Relaxed structures: Ca2CoNiN2

In Ca2CoNiN2, a fraction x of the Ni atoms was replaced by Pt. Every composition used one cell of 12 atoms with 2 of these sites, and the atoms and the lattice relaxed.

Ca2CoNiN2 (Pmmm), relaxed in LDA (VASP):
{"group": "Pmmm", "cell": {"a": 3.449, "b": 3.476, "c": 6.922}, "sites": [["Ca", "2q", 0, 0, 0.2515], ["Co", "1h", 0.5, 0.5, 0.5], ["N", "1b", 0.5, 0, 0], ["N", "1g", 0, 0.5, 0.5], ["Ni", "1f", 0.5, 0.5, 0]]}

Ca2CoNiN2 (Pmmm), relaxed in OFR2 (VASP):
{"group": "Pmmm", "cell": {"a": 3.482, "b": 3.516, "c": 7.042}, "sites": [["Ca", "2q", 0, 0, 0.2514], ["Co", "1h", 0.5, 0.5, 0.5], ["N", "1b", 0.5, 0, 0], ["N", "1g", 0, 0.5, 0.5], ["Ni", "1f", 0.5, 0.5, 0]]}

Ca2CoNiN2 (Pmmm), relaxed in HSE06 (our DFT code):
{"group": "Pmmm", "cell": {"a": 3.467, "b": 3.53, "c": 7.131}, "sites": [["Ca", "2q", 0, 0, 0.2493], ["Co", "1h", 0.5, 0.5, 0.5], ["N", "1b", 0.5, 0, 0], ["N", "1g", 0, 0.5, 0.5], ["Ni", "1f", 0.5, 0.5, 0]]}

Ca4Co2NiPtN4 (Fmmm), relaxed in PBEsol (our DFT code):
{"group": "Fmmm", "cell": {"a": 6.949, "b": 7.266, "c": 14.017}, "sites": [["Ca", "16j", 0.25, 0.25, 0.128], ["Co", "8i", 0, 0, 0.2509], ["N", "8d", 0.25, 0, 0.25], ["N", "8h", 0, 0.2375, 0], ["Ni", "4a", 0, 0, 0], ["Pt", "4b", 0, 0, 0.5]]}

Ca4Co2NiPtN4 (Fmmm), relaxed in LDA (VASP):
{"group": "Fmmm", "cell": {"a": 6.896, "b": 7.223, "c": 13.792}, "sites": [["Ca", "16j", 0.25, 0.25, 0.1281], ["Co", "8i", 0, 0, 0.2513], ["N", "8d", 0.25, 0, 0.25], ["N", "8h", 0, 0.2372, 0], ["Ni", "4a", 0, 0, 0], ["Pt", "4b", 0, 0, 0.5]]}

Ca4Co2NiPtN4 (Fmmm), relaxed in OFR2 (VASP):
{"group": "Fmmm", "cell": {"a": 6.962, "b": 7.298, "c": 14.041}, "sites": [["Ca", "16j", 0.25, 0.25, 0.1278], ["Co", "8i", 0, 0, 0.2507], ["N", "8d", 0.25, 0, 0.25], ["N", "8h", 0, 0.237, 0], ["Ni", "4a", 0, 0, 0], ["Pt", "4b", 0, 0, 0.5]]}

Ca4Co2NiPtN4 (Fmmm), relaxed in HSE06 (our DFT code):
{"group": "Fmmm", "cell": {"a": 6.943, "b": 7.302, "c": 14.257}, "sites": [["Ca", "16j", 0.25, 0.25, 0.127], ["Co", "8i", 0, 0, 0.2504], ["N", "8d", 0.25, 0, 0.25], ["N", "8h", 0, 0.2375, 0], ["Ni", "4a", 0, 0, 0], ["Pt", "4b", 0, 0, 0.5]]}

Ca2CoPtN2 (Pmmm), relaxed in r2SCAN (our DFT code):
{"group": "Pmmm", "cell": {"a": 3.49, "b": 3.776, "c": 7.085}, "sites": [["Ca", "2q", 0, 0, 0.2593], ["Co", "1h", 0.5, 0.5, 0.5], ["N", "1b", 0.5, 0, 0], ["N", "1g", 0, 0.5, 0.5], ["Pt", "1f", 0.5, 0.5, 0]]}

Ca2CoPtN2 (Pmmm), relaxed in PBEsol (our DFT code):
{"group": "Pmmm", "cell": {"a": 3.477, "b": 3.755, "c": 7.005}, "sites": [["Ca", "2q", 0, 0, 0.2599], ["Co", "1h", 0.5, 0.5, 0.5], ["N", "1b", 0.5, 0, 0], ["N", "1g", 0, 0.5, 0.5], ["Pt", "1f", 0.5, 0.5, 0]]}

Ca2CoPtN2 (Pmmm), relaxed in OFR2 (VASP):
{"group": "Pmmm", "cell": {"a": 3.483, "b": 3.773, "c": 7.017}, "sites": [["Ca", "2q", 0, 0, 0.2596], ["Co", "1h", 0.5, 0.5, 0.5], ["N", "1b", 0.5, 0, 0], ["N", "1g", 0, 0.5, 0.5], ["Pt", "1f", 0.5, 0.5, 0]]}

Ca2CoPtN2 (Pmmm), relaxed in HSE06 (our DFT code):
{"group": "Pmmm", "cell": {"a": 3.477, "b": 3.767, "c": 7.135}, "sites": [["Ca", "2q", 0, 0, 0.2587], ["Co", "1h", 0.5, 0.5, 0.5], ["N", "1b", 0.5, 0, 0], ["N", "1g", 0, 0.5, 0.5], ["Pt", "1f", 0.5, 0.5, 0]]}
